Relaxed structures: Au12AgIn3

One point defect at a time was put into Au12AgIn3: In vacancy (site 2 of 2); In-on-Au antisite (site 2 of 6). The perfect cell has 32 atoms. Its lattice was held, and the atoms relaxed.

Au12AgIn3 (Amm2), relaxed in r2SCAN:
{"group": "Amm2", "cell": {"a": 5.769, "b": 9.694, "c": 10.381}, "sites": [["Ag", "2b", 0.5, 0, 0.4186], ["Au", "2a", 0, 0, 0.4188], ["Au", "2a", 0, 0, 0.9186], ["Au", "4c", 0.2495, 0, 0.6672], ["Au", "4c", 0.2499, 0, 0.17], ["Au", "4e", 0.5, 0.2494, 0.5812], ["Au", "8f", 0.2515, 0.2486, 0.3319], ["In", "2b", 0.5, 0, 0.9174], ["In", "4d", 0, 0.2489, 0.5812]]}

Au12AgIn3 (Amm2), relaxed in PBEsol:
{"group": "Amm2", "cell": {"a": 5.757, "b": 9.573, "c": 10.236}, "sites": [["Ag", "2b", 0.5, 0, 0.4186], ["Au", "2a", 0, 0, 0.4175], ["Au", "2a", 0, 0, 0.916], ["Au", "4c", 0.2498, 0, 0.6664], ["Au", "4c", 0.2502, 0, 0.1697], ["Au", "4e", 0.5, 0.2492, 0.5824], ["Au", "8f", 0.2518, 0.2484, 0.3325], ["In", "2b", 0.5, 0, 0.9173], ["In", "4d", 0, 0.2494, 0.5819]]}

A neutral In vacancy (site 2 of 2) in Au12AgIn3 (Amm2), 32-atom cell, relaxed in r2SCAN:
{"group": "Imm2", "cell": {"a": 9.694, "b": 11.537, "c": 10.381}, "sites": [["Ag", "2a", 0, 0, 0.5792], ["Ag", "2b", 0, 0.5, 0.5821], ["Au", "4c", 0.2446, 0.5, 0.9211], ["Au", "4c", 0.2483, 0.5, 0.4159], ["Au", "4d", 0, 0.1254, 0.8311], ["Au", "4d", 0, 0.1264, 0.331], ["Au", "4d", 0, 0.2493, 0.5831], ["Au", "4d", 0, 0.2606, 0.0828], ["Au", "4d", 0, 0.3765, 0.834], ["Au", "4d", 0, 0.3771, 0.3297], ["Au", "8e", 0.247, 0.3772, 0.1672], ["Au", "8e", 0.2493, 0.3754, 0.6673], ["In", "2a", 0, 0, 0.0818], ["In", "8e", 0.2499, 0.2481, 0.4196]]}

A neutral In vacancy (site 2 of 2) in Au12AgIn3 (Amm2), 32-atom cell, relaxed in PBEsol:
{"group": "Imm2", "cell": {"a": 9.573, "b": 11.513, "c": 10.236}, "sites": [["Ag", "2a", 0, 0, 0.5795], ["Ag", "2b", 0, 0.5, 0.5817], ["Au", "4c", 0.2455, 0.5, 0.9203], ["Au", "4c", 0.2484, 0.5, 0.4159], ["Au", "4d", 0, 0.1253, 0.8306], ["Au", "4d", 0, 0.1261, 0.3316], ["Au", "4d", 0, 0.2494, 0.5841], ["Au", "4d", 0, 0.259, 0.0842], ["Au", "4d", 0, 0.377, 0.8345], ["Au", "4d", 0, 0.3772, 0.3299], ["Au", "8e", 0.2472, 0.3775, 0.1668], ["Au", "8e", 0.2488, 0.3754, 0.6675], ["In", "2a", 0, 0, 0.0816], ["In", "8e", 0.2499, 0.2515, 0.9188]]}

A neutral In-on-Au antisite (site 2 of 6) in Au12AgIn3 (Amm2), 32-atom cell, relaxed in r2SCAN:
{"group": "Imm2", "cell": {"a": 9.694, "b": 11.537, "c": 10.381}, "sites": [["Ag", "4d", 0, 0.248, 0.5831], ["Au", "2a", 0, 0, 0.0839], ["Au", "2a", 0, 0, 0.5792], ["Au", "2b", 0, 0.5, 0.0855], ["Au", "4d", 0, 0.1259, 0.8279], ["Au", "4d", 0, 0.1261, 0.332], ["Au", "4d", 0, 0.3734, 0.8363], ["Au", "4d", 0, 0.3782, 0.3423], ["Au", "8e", 0.2479, 0.3751, 0.6647], ["Au", "8e", 0.2484, 0.2495, 0.4161], ["Au", "8e", 0.2493, 0.3733, 0.1656], ["In", "2b", 0, 0.5, 0.5947], ["In", "4c", 0.2406, 0, 0.9101], ["In", "4c", 0.2476, 0, 0.4189], ["In", "4d", 0, 0.2499, 0.085]]}

A neutral In-on-Au antisite (site 2 of 6) in Au12AgIn3 (Amm2), 32-atom cell, relaxed in PBEsol:
{"group": "Imm2", "cell": {"a": 9.573, "b": 11.513, "c": 10.236}, "sites": [["Ag", "4d", 0, 0.2514, 0.5825], ["Au", "2a", 0, 0, 0.0846], ["Au", "2b", 0, 0.5, 0.0857], ["Au", "2b", 0, 0.5, 0.581], ["Au", "4d", 0, 0.1222, 0.339], ["Au", "4d", 0, 0.1268, 0.8351], ["Au", "4d", 0, 0.3737, 0.8283], ["Au", "4d", 0, 0.3741, 0.3334], ["Au", "8e", 0.248, 0.25, 0.4165], ["Au", "8e", 0.2483, 0.1254, 0.6658], ["Au", "8e", 0.25, 0.3733, 0.6657], ["In", "2a", 0, 0, 0.5926], ["In", "4c", 0.2409, 0.5, 0.9109], ["In", "4c", 0.2484, 0.5, 0.4185], ["In", "4d", 0, 0.2503, 0.0844]]}
